Relaxed structures: MgCd2ZnO4

In MgCd2ZnO4, every O atom was replaced by S or Te. Each began in the structure of MgCd2ZnO4, and the atoms and the lattice relaxed within its symmetry.

MgCd2ZnO4 (P3m1), relaxed in r2SCAN (VASP):
{"group": "P3m1", "cell": {"a": 3.39, "c": 11.283}, "sites": [["Cd", "1c", "2/3", "1/3", 0.0054], ["Cd", "1c", "2/3", "1/3", 0.5053], ["Mg", "1a", 0, 0, 0.2505], ["O", "1a", 0, 0, 0.4224], ["O", "1a", 0, 0, 0.9236], ["O", "1c", "2/3", "1/3", 0.2009], ["O", "1c", "2/3", "1/3", 0.701], ["Zn", "1a", 0, 0, 0.7516]]}

MgCd2ZnO4 (P3m1), relaxed in revPBE (SIESTA):
{"group": "P3m1", "cell": {"a": 3.494, "c": 11.392}, "sites": [["Cd", "1c", "2/3", "1/3", 0.0028], ["Cd", "1c", "2/3", "1/3", 0.5036], ["Mg", "1a", 0, 0, 0.2499], ["O", "1a", 0, 0, 0.4254], ["O", "1a", 0, 0, 0.9259], ["O", "1c", "2/3", "1/3", 0.2008], ["O", "1c", "2/3", "1/3", 0.7013], ["Zn", "1a", 0, 0, 0.751]]}

MgCd2ZnS4 (P3m1), relaxed in r2SCAN (VASP):
{"group": "P3m1", "cell": {"a": 4.027, "c": 13.236}, "sites": [["Cd", "1c", "2/3", "1/3", 0.5077], ["Cd", "1c", "2/3", "1/3", 0.9995], ["Mg", "1a", 0, 0, 0.2499], ["S", "1a", 0, 0, 0.4343], ["S", "1a", 0, 0, 0.9271], ["S", "1c", "2/3", "1/3", 0.1913], ["S", "1c", "2/3", "1/3", 0.6999], ["Zn", "1a", 0, 0, 0.7508]]}

MgCd2ZnS4 (P3m1), relaxed in revPBE (SIESTA):
{"group": "P3m1", "cell": {"a": 4.123, "c": 13.454}, "sites": [["Cd", "1c", "2/3", "1/3", 0.5064], ["Cd", "1c", "2/3", "1/3", 0.999], ["Mg", "1a", 0, 0, 0.2496], ["S", "1a", 0, 0, 0.4354], ["S", "1a", 0, 0, 0.9291], ["S", "1c", "2/3", "1/3", 0.1915], ["S", "1c", "2/3", "1/3", 0.6991], ["Zn", "1a", 0, 0, 0.7506]]}
